Relaxed structures: ScCu2InO4

In strained ScCu2InO4, one In atom in 4 was replaced by Zn, Cd or Sn. All runs used one cell of 32 atoms, in which the atoms and the lattice normal to the strained plane relaxed.

ScCu2InO4 (P-3m1), under -1% of biaxial strain in the (0001) plane, relaxed in PBEsol:
{"group": "P-3m1", "cell": {"a": 3.22, "c": 11.479}, "sites": [["Cu", "2d", "1/3", "2/3", 0.7447], ["In", "1a", 0, 0, 0], ["O", "2d", "1/3", "2/3", 0.5873], ["O", "2d", "1/3", "2/3", 0.9038], ["Sc", "1b", 0, 0, 0.5]]}

Zn substituting for In in ScCu2InO4 (P-3m1), under -1% of biaxial strain in the (0001) plane, 1 in 4, spin-polarized, relaxed in PBEsol:
{"group": "P-3m1", "cell": {"a": 6.44, "c": 11.409}, "sites": [["Cu", "2d", "1/3", "2/3", 0.7446], ["Cu", "6i", 0.1657, 0.3314, 0.2524], ["In", "3e", 0, 0.5, 0], ["O", "2d", "1/3", "2/3", 0.5866], ["O", "2d", "1/3", "2/3", 0.9024], ["O", "6i", 0.1635, 0.3271, 0.0946], ["O", "6i", 0.1665, 0.333, 0.4116], ["Sc", "1b", 0, 0, 0.5], ["Sc", "3f", 0, 0.5, 0.5], ["Zn", "1a", 0, 0, 0]]}

Cd substituting for In in ScCu2InO4 (P-3m1), under -1% of biaxial strain in the (0001) plane, 1 in 4, relaxed in PBEsol:
{"group": "P-3m1", "cell": {"a": 6.44, "c": 11.508}, "sites": [["Cd", "1a", 0, 0, 0], ["Cu", "2d", "1/3", "2/3", 0.7442], ["Cu", "6i", 0.1815, 0.363, 0.2556], ["In", "3e", 0, 0.5, 0], ["O", "2d", "1/3", "2/3", 0.5871], ["O", "2d", "1/3", "2/3", 0.9011], ["O", "6i", 0.1668, 0.3336, 0.4128], ["O", "6i", 0.1738, 0.3476, 0.0993], ["Sc", "1b", 0, 0, 0.5], ["Sc", "3f", 0, 0.5, 0.5]]}

Sn substituting for In in ScCu2InO4 (P-3m1), under -1% of biaxial strain in the (0001) plane, 1 in 4, relaxed in PBEsol:
{"group": "P-3m1", "cell": {"a": 6.44, "c": 11.54}, "sites": [["Cu", "2d", "1/3", "2/3", 0.7444], ["Cu", "6i", 0.1593, 0.3186, 0.2565], ["In", "3e", 0, 0.5, 0], ["O", "2d", "1/3", "2/3", 0.5871], ["O", "2d", "1/3", "2/3", 0.9037], ["O", "6i", 0.1609, 0.3218, 0.097], ["O", "6i", 0.1667, 0.3334, 0.4132], ["Sc", "1b", 0, 0, 0.5], ["Sc", "3f", 0, 0.5, 0.5], ["Sn", "1a", 0, 0, 0]]}
